Cubic Li6AsBr3 from first principles

This crystal was built from Li6NBr3 (Fm-3m) by replacing N by As.

The geometry is from PBEsol (Quantum ESPRESSO, 40 Ry cutoff) under symmetry constraints. Single-point runs followed with the hybrid HSE06@PBE (GPAW) and TPSS (VASP). Values from the machine-learned potential PET-MAD-S 1.6 follow a separate relaxation.

Computing times, on virtual CPUs of a shared server
Method | k-points | One run
PBEsol (Quantum ESPRESSO) | 5×5×5 | 3.1 min on 1 CPU
TPSS (VASP) | 5×5×5 | not given
HSE06@PBE (GPAW) | 3×3×3 | not given
PET-MAD-S 1.6 | n/a | under 1 s on 1 CPU
One run is the wall time to compute the 10-atom cell from scratch, at fixed geometry with those k-points, plus any analysis of its bands, orbitals and charges, which differs between methods.

A machine-learned potential finds that this structure, once disturbed, distorts and gains at least 159 meV per atom. The formation energy's elemental references include the Br2 molecule.

data_Li6AsBr3
_symmetry_space_group_name_H-M 'Fm-3m'
_symmetry_Int_Tables_number 225
_cell_length_a 9.745
_cell_length_b 9.745
_cell_length_c 9.745
_cell_angle_alpha 90
_cell_angle_beta 90
_cell_angle_gamma 90
loop_
_atom_site_label
_atom_site_fract_x
_atom_site_fract_y
_atom_site_fract_z
Li1 0 0 0.2605
As1 0 0 0.5
Br1 0.25 0.25 0.25
Br2 0 0 0

Li has 1 As at 2.33 and 5 Br at 2.54 to 3.45 Å.

At 0 K, PET-MAD-S 1.6 finds it unstable, with imaginary vibration at the zone centre (down to 185i cm⁻¹).

Property | Method and value
Band gap (eV) | PBEsol gives 1.65, HSE06@PBE gives 2.52, TPSS gives 1.90
Formation energy (eV/atom) | PBEsol gives −1.021, PET-MAD-S 1.6 gives −1.174
Volume per atom (Å³) | PBEsol gives 23.14, PET-MAD-S 1.6 gives 23.64
Harmonic-mean electron mass (m_e) | PBEsol gives 0.284
Harmonic-mean hole mass (m_e) | PBEsol gives 1.68

In PBEsol the gap is indirect; the valence edge is mainly As p.